Relaxed structures: W3MoO12

In W3MoO12, every W atom was replaced by Se or Te. Each began in the structure of W3MoO12, and the atoms and the lattice relaxed within its symmetry.

Te3MoO12 (P4), held on the lattice of W3MoO12, relaxed in PBEsol:
{"group": "P4", "cell": {"a": 5.224, "c": 7.922}, "sites": [["Mo", "1a", 0, 0, 0.7274], ["O", "1a", 0, 0, 0.5021], ["O", "1a", 0, 0, 0.9962], ["O", "1b", 0.5, 0.5, 0.0027], ["O", "1b", 0.5, 0.5, 0.5018], ["O", "4d", 0.1773, 0.6795, 0.2589], ["O", "4d", 0.1934, 0.3031, 0.7507], ["Te", "1a", 0, 0, 0.2274], ["Te", "1b", 0.5, 0.5, 0.2525], ["Te", "1b", 0.5, 0.5, 0.7517]]}
